Computed properties of ZrTeS4 (C2/m)

The starting structure is a calculated one from the Alexandria database (agm005741842).

HSE06+D3: hybrid DFT (VASP), gave the structure
r2SCAN+D3(BJ): meta-GGA DFT (our DFT code), relaxed for itself
PET-MAD-S 1.6+D3(BJ): machine-learned potential, relaxed for itself

Computing times, on virtual CPUs of a shared AMD EPYC server
Method | k-points | One run
HSE06+D3 (VASP) | 4×3×4 | not given
r2SCAN+D3(BJ) (our DFT code) | 7×4×7 | 50 s on 1 CPU
MS-B86bl (VASP) | 7×4×7 | not given
GLLB-SC (GPAW) | 7×4×7 | not given
PET-MAD-S 1.6+D3(BJ) | n/a | under 1 s on 1 CPU
One run is the wall time to compute the 6-atom cell from scratch, at fixed geometry with those k-points, plus any analysis of its bands, orbitals and charges, which differs between methods. Semilocal runs correct the energies, forces and stresses of HSE06+D3 (VASP) for a coarse k-mesh, and a single run's time leaves them out.

Spin-orbit coupling is left out of the properties listed below, though the crystal holds Te. The formation energy's elemental references include the S8 molecule. HSE06+D3 (VASP): In tests on layered crystals, this functional mostly had a layer's own lattice within 1%, but put the layers 2 to 3% too far apart. The HSE06+D3 k-mesh is coarse, which can put its gap about 0.05 eV off.

Property | Method and value
Band gap (eV) | HSE06+D3 gives 1.50, r2SCAN+D3(BJ) gives 1.08
Formation energy (eV/atom) | r2SCAN+D3(BJ) gives −0.935, PET-MAD-S 1.6+D3(BJ) gives −0.956
Volume per atom (Å³) | HSE06+D3 gives 24.16, r2SCAN+D3(BJ) gives 23.74, PET-MAD-S 1.6+D3(BJ) gives 23.71
Bulk modulus (GPa) | PET-MAD-S 1.6+D3(BJ) gives 32
Harmonic-mean hole mass (m_e) | r2SCAN+D3(BJ) gives 0.26
Shear modulus (GPa) | PET-MAD-S 1.6+D3(BJ) gives 21

In HSE06+D3 the gap is direct.

At 0 K, rVV10 in our DFT code finds no imaginary vibration at the zone centre, though PET-MAD-S 1.6+D3(BJ) finds it unstable, with imaginary vibration in a supercell of 48 atoms (down to 59i cm⁻¹).

Monoclinic, C2/m (No. 12), with a = 13.599 Å, b = 3.707 Å, c = 6.531 Å, β = 118.3°
S 4i (0.1220, 0, 0.796), 4i (0.6185, 0, 0.281)
Zr 2a (0, 0, 0)
Te 2d (0, 1/2, 1/2)

Zr has 6 S at 2.57 Å; Te has 6 S at 2.61 to 2.63 Å.